FeAu2Ga (Fm-3m)

FeAu2Ga was modelled from FePt2Ga (I4/mmm) by replacing Pt by Au.

PBEsol: plane-wave DFT (VASP), gave the structure
PET-OMat-S: machine-learned potential, relaxed for itself
v2-sregTM: meta-GGA DFT (VASP), at the PBEsol geometry

Computing times, on virtual CPUs of a shared Intel Xeon server
Method | k-points | One run
PBEsol (VASP) | 14×14×14 | not given
v2-sregTM (VASP) | 14×14×14 | not given
r2SCAN (VASP) | 14×14×14 | not given
PET-OMat-S | n/a | under 1 s on 1 CPU
PBEsol+DMFT (w2dynamics) | 16×16×16 | 5.8 min on 6 CPUs
One run is the wall time to compute the 4-atom cell from scratch, at fixed geometry with those k-points, plus any analysis of its bands, orbitals and charges, which differs between methods. DMFT's k-points and times are for primitive cells, which can have fewer atoms, and one run covers its bands and all the iterations of its loop.

The cell's proportions changed by 33% as it relaxed. The orbital moments come from the runs for the magnetic anisotropy, which add spin-orbit coupling to each method's collinear density on a finer k-mesh than the one listed (in the first method, 14×14×14), with the spins along a cube axis. The element is Fe. Such a moment is a mean over its atoms, is positive along an atom's spin, and counts only what lies near the atom, in a way that differs between programs. In tests, PBEsol's were about right for Ni, but 25 to 40% below the measured ones for Fe and Co. v2-sregTM is a simplified and regularised form of Tao and Mo's meta-GGA. Bulk FeAu2Ga was computed with parallel spins. At its relaxed geometry under PBEsol, the lower of two antiparallel starts ends about 50 meV per magnetic atom lower, so the moment, gap and stability given are not the ground state's.

The crystal is cubic (Fm-3m). Its primitive cell in extended XYZ format, in Å:
4
Lattice="3.1288 0 3.1288 3.1288 0 -3.1288 -3.1288 3.1288 0" pbc="T T T"
Fe 0 0 0
Ga 3.129 0 0
Au 1.564 1.564 1.564
Au 1.564 1.564 -1.564

Property | Method and value
Formation energy (eV/atom) | PBEsol gives 0.059, PET-OMat-S gives 0.046
Spin moment per atom (μB) | PBEsol gives 0.75, v2-sregTM gives 0.75
Volume per atom (Å³) | PBEsol gives 15.31, PET-OMat-S gives 16.14
Orbital moment of the most magnetic element (μB) | PBEsol gives 0.071

It has no band gap in PBEsol, and the states at the Fermi level are mainly Fe d. Dynamical mean-field theory (PBEsol+DMFT in w2dynamics; U = 6.6 eV and J = 0.82 eV on Fe d) describes the paramagnet at 600 K. Such results depend on U and J. The paramagnet is a metal whose carriers scatter strongly off the large moments of Fe, so no mass enhancement is given. It has unscreened d moments of up to 2.6 μB.

At 0 K, PBEsol finds no imaginary vibration at the zone centre, though PBEsol in the program GPAW finds almost no stiffness against one strain. In PBEsol it is unstable against its elements.